Relaxed structures: Ti

Biaxial strain was applied to pure Ti in the (10-10) plane. Positive strain is tensile. The atoms and the rest of the lattice relaxed, so that the only stress is the imposed one.

Ti (P63/mmc), relaxed in vdW-DF (SIESTA):
{"group": "P6_3/mmc", "cell": {"a": 2.965, "c": 4.69}, "sites": [["Ti", "2c", "1/3", "2/3", 0.25]]}

Ti (P63/mmc), -2.4% biaxial strain in the (10-10) plane, relaxed in r2SCAN (our DFT code):
{"group": "Cmcm", "cell": {"a": 2.866, "b": 5.203, "c": 4.523}, "sites": [["Ti", "4c", 0, 0.3417, 0.75]]}

Ti (P63/mmc), -2.4% biaxial strain in the (10-10) plane, relaxed in PBEsol (our DFT code):
{"group": "Cmcm", "cell": {"a": 2.832, "b": 5.154, "c": 4.48}, "sites": [["Ti", "4c", 0, 0.3428, 0.75]]}

Ti (P63/mmc), -2.4% biaxial strain in the (10-10) plane, relaxed in AM05 (VASP):
{"group": "Cmcm", "cell": {"a": 2.827, "b": 5.146, "c": 4.477}, "sites": [["Ti", "4c", 0, 0.3431, 0.75]]}

Ti (P63/mmc), -2.4% biaxial strain in the (10-10) plane, relaxed in TM (VASP):
{"group": "Cmcm", "cell": {"a": 2.854, "b": 5.176, "c": 4.518}, "sites": [["Ti", "4c", 0, 0.3419, 0.75]]}

Ti (P63/mmc), -2.4% biaxial strain in the (10-10) plane, relaxed in HISS (our DFT code):
{"group": "Cmcm", "cell": {"a": 2.852, "b": 5.158, "c": 4.51}, "sites": [["Ti", "4c", 0, 0.3405, 0.75]]}

Ti (P63/mmc), -2.4% biaxial strain in the (10-10) plane, relaxed in HSE06 (our DFT code):
{"group": "Cmcm", "cell": {"a": 2.855, "b": 5.172, "c": 4.527}, "sites": [["Ti", "4c", 0, 0.3403, 0.75]]}

Ti (P63/mmc), -2.4% biaxial strain in the (10-10) plane, relaxed in vdW-DF (SIESTA):
{"group": "Cmcm", "cell": {"a": 2.895, "b": 5.27, "c": 4.575}, "sites": [["Ti", "4c", 0, 0.3421, 0.75]]}

Ti (P63/mmc), -1.2% biaxial strain in the (10-10) plane, relaxed in r2SCAN (our DFT code):
{"group": "Cmcm", "cell": {"a": 2.901, "b": 5.14, "c": 4.579}, "sites": [["Ti", "4c", 0, 0.3373, 0.75]]}

Ti (P63/mmc), -1.2% biaxial strain in the (10-10) plane, relaxed in PBEsol (our DFT code):
{"group": "Cmcm", "cell": {"a": 2.866, "b": 5.084, "c": 4.535}, "sites": [["Ti", "4c", 0, 0.3377, 0.75]]}

Ti (P63/mmc), -1.2% biaxial strain in the (10-10) plane, relaxed in AM05 (VASP):
{"group": "Cmcm", "cell": {"a": 2.862, "b": 5.076, "c": 4.532}, "sites": [["Ti", "4c", 0, 0.3379, 0.75]]}

Ti (P63/mmc), -1.2% biaxial strain in the (10-10) plane, relaxed in TM (VASP):
{"group": "Cmcm", "cell": {"a": 2.889, "b": 5.114, "c": 4.573}, "sites": [["Ti", "4c", 0, 0.3369, 0.75]]}

Ti (P63/mmc), -1.2% biaxial strain in the (10-10) plane, relaxed in HISS (our DFT code):
{"group": "Cmcm", "cell": {"a": 2.887, "b": 5.114, "c": 4.566}, "sites": [["Ti", "4c", 0, 0.3378, 0.75]]}

Ti (P63/mmc), -1.2% biaxial strain in the (10-10) plane, relaxed in HSE06 (our DFT code):
{"group": "Cmcm", "cell": {"a": 2.89, "b": 5.123, "c": 4.583}, "sites": [["Ti", "4c", 0, 0.3374, 0.75]]}

Ti (P63/mmc), -1.2% biaxial strain in the (10-10) plane, relaxed in vdW-DF (SIESTA):
{"group": "Cmcm", "cell": {"a": 2.93, "b": 5.199, "c": 4.631}, "sites": [["Ti", "4c", 0, 0.3374, 0.75]]}

Ti (P63/mmc), +1.2% biaxial strain in the (10-10) plane, relaxed in r2SCAN (our DFT code):
{"group": "Cmcm", "cell": {"a": 2.971, "b": 5.036, "c": 4.69}, "sites": [["Ti", "4c", 0, 0.3297, 0.75]]}

Ti (P63/mmc), +1.2% biaxial strain in the (10-10) plane, relaxed in PBEsol (our DFT code):
{"group": "Cmcm", "cell": {"a": 2.936, "b": 4.972, "c": 4.645}, "sites": [["Ti", "4c", 0, 0.3296, 0.75]]}

Ti (P63/mmc), +1.2% biaxial strain in the (10-10) plane, relaxed in AM05 (VASP):
{"group": "Cmcm", "cell": {"a": 2.932, "b": 4.966, "c": 4.642}, "sites": [["Ti", "4c", 0, 0.3295, 0.75]]}

Ti (P63/mmc), +1.2% biaxial strain in the (10-10) plane, relaxed in TM (VASP):
{"group": "Cmcm", "cell": {"a": 2.959, "b": 5.013, "c": 4.685}, "sites": [["Ti", "4c", 0, 0.3295, 0.75]]}

Ti (P63/mmc), +1.2% biaxial strain in the (10-10) plane, relaxed in HISS (our DFT code):
{"group": "Cmcm", "cell": {"a": 2.957, "b": 5.016, "c": 4.677}, "sites": [["Ti", "4c", 0, 0.3298, 0.75]]}

Ti (P63/mmc), +1.2% biaxial strain in the (10-10) plane, relaxed in HSE06 (our DFT code):
{"group": "Cmcm", "cell": {"a": 2.96, "b": 5.021, "c": 4.694}, "sites": [["Ti", "4c", 0, 0.3299, 0.75]]}

Ti (P63/mmc), +1.2% biaxial strain in the (10-10) plane, relaxed in vdW-DF (SIESTA):
{"group": "Cmcm", "cell": {"a": 3.002, "b": 5.082, "c": 4.744}, "sites": [["Ti", "4c", 0, 0.3296, 0.75]]}

Ti (P63/mmc), +2.4% biaxial strain in the (10-10) plane, relaxed in r2SCAN (our DFT code):
{"group": "Cmcm", "cell": {"a": 3.007, "b": 4.987, "c": 4.745}, "sites": [["Ti", "4c", 0, 0.3264, 0.75]]}

Ti (P63/mmc), +2.4% biaxial strain in the (10-10) plane, relaxed in PBEsol (our DFT code):
{"group": "Cmcm", "cell": {"a": 2.971, "b": 4.918, "c": 4.7}, "sites": [["Ti", "4c", 0, 0.3257, 0.75]]}

Ti (P63/mmc), +2.4% biaxial strain in the (10-10) plane, relaxed in AM05 (VASP):
{"group": "Cmcm", "cell": {"a": 2.966, "b": 4.912, "c": 4.697}, "sites": [["Ti", "4c", 0, 0.3255, 0.75]]}

Ti (P63/mmc), +2.4% biaxial strain in the (10-10) plane, relaxed in TM (VASP):
{"group": "Cmcm", "cell": {"a": 2.994, "b": 4.961, "c": 4.74}, "sites": [["Ti", "4c", 0, 0.3257, 0.75]]}

Ti (P63/mmc), +2.4% biaxial strain in the (10-10) plane, relaxed in HISS (our DFT code):
{"group": "Cmcm", "cell": {"a": 2.992, "b": 4.983, "c": 4.732}, "sites": [["Ti", "4c", 0, 0.3271, 0.75]]}

Ti (P63/mmc), +2.4% biaxial strain in the (10-10) plane, relaxed in HSE06 (our DFT code):
{"group": "Cmcm", "cell": {"a": 2.995, "b": 4.989, "c": 4.75}, "sites": [["Ti", "4c", 0, 0.3275, 0.75]]}

Ti (P63/mmc), +2.4% biaxial strain in the (10-10) plane, relaxed in vdW-DF (SIESTA):
{"group": "Cmcm", "cell": {"a": 3.037, "b": 5.03, "c": 4.8}, "sites": [["Ti", "4c", 0, 0.3261, 0.75]]}

Ti (P63/mmc), +2.4% biaxial strain in the (10-10) plane, other dimensions held, relaxed in r2SCAN (our DFT code):
{"group": "Cmcm", "cell": {"a": 3.007, "b": 5.086, "c": 4.745}, "sites": [["Ti", "4c", 0, 0.3296, 0.75]]}

Ti (P63/mmc), +2.4% biaxial strain in the (10-10) plane, other dimensions held, relaxed in PBEsol (our DFT code):
{"group": "Cmcm", "cell": {"a": 2.971, "b": 5.025, "c": 4.7}, "sites": [["Ti", "4c", 0, 0.3295, 0.75]]}

Ti (P63/mmc), +2.4% biaxial strain in the (10-10) plane, other dimensions held, relaxed in AM05 (VASP):
{"group": "Cmcm", "cell": {"a": 2.966, "b": 5.017, "c": 4.697}, "sites": [["Ti", "4c", 0, 0.3293, 0.75]]}

Ti (P63/mmc), +2.4% biaxial strain in the (10-10) plane, other dimensions held, relaxed in TM (VASP):
{"group": "Cmcm", "cell": {"a": 2.994, "b": 5.065, "c": 4.74}, "sites": [["Ti", "4c", 0, 0.3296, 0.75]]}

Ti (P63/mmc), +2.4% biaxial strain in the (10-10) plane, other dimensions held, relaxed in HISS (our DFT code):
{"group": "Cmcm", "cell": {"a": 2.992, "b": 5.061, "c": 4.732}, "sites": [["Ti", "4c", 0, 0.3292, 0.75]]}

Ti (P63/mmc), +2.4% biaxial strain in the (10-10) plane, other dimensions held, relaxed in HSE06 (our DFT code):
{"group": "Cmcm", "cell": {"a": 2.995, "b": 5.067, "c": 4.75}, "sites": [["Ti", "4c", 0, 0.3298, 0.75]]}

Ti (P63/mmc), +2.4% biaxial strain in the (10-10) plane, other dimensions held, relaxed in vdW-DF (SIESTA):
{"group": "Cmcm", "cell": {"a": 3.037, "b": 5.137, "c": 4.8}, "sites": [["Ti", "4c", 0, 0.3295, 0.75]]}
